Relaxed structures: AgZnAsO4

In AgZnAsO4, every O atom was replaced by S or Se. Each began in the structure of AgZnAsO4, and the atoms and the lattice relaxed within its symmetry.

AgZnAsO4 (I-4), relaxed in r2SCAN+D3(BJ)-ATM:
{"group": "I-4", "cell": {"a": 5.055, "c": 7.813}, "sites": [["Ag", "2a", 0, 0, 0], ["As", "2b", 0, 0, 0.5], ["O", "8g", 0.1696, 0.2186, 0.622], ["Zn", "2d", 0, 0.5, 0.75]]}

AgZnAsS4 (I-4), relaxed in PBEsol:
{"group": "I-4", "cell": {"a": 5.387, "c": 9.994}, "sites": [["Ag", "2a", 0, 0, 0], ["As", "2b", 0, 0, 0.5], ["S", "8g", 0.2097, 0.7559, 0.3631], ["Zn", "2d", 0, 0.5, 0.75]]}

AgZnAsSe4 (I-4), relaxed in PBEsol:
{"group": "I-4", "cell": {"a": 5.599, "c": 10.484}, "sites": [["Ag", "2a", 0, 0, 0], ["As", "2b", 0, 0, 0.5], ["Se", "8g", 0.2061, 0.7417, 0.3575], ["Zn", "2d", 0, 0.5, 0.75]]}

AgZnAsSe4 (I-4), relaxed in r2SCAN+D3(BJ)-ATM:
{"group": "I-4", "cell": {"a": 5.693, "c": 10.485}, "sites": [["Ag", "2a", 0, 0, 0], ["As", "2b", 0, 0, 0.5], ["Se", "8g", 0.2087, 0.7521, 0.3603], ["Zn", "2d", 0, 0.5, 0.75]]}
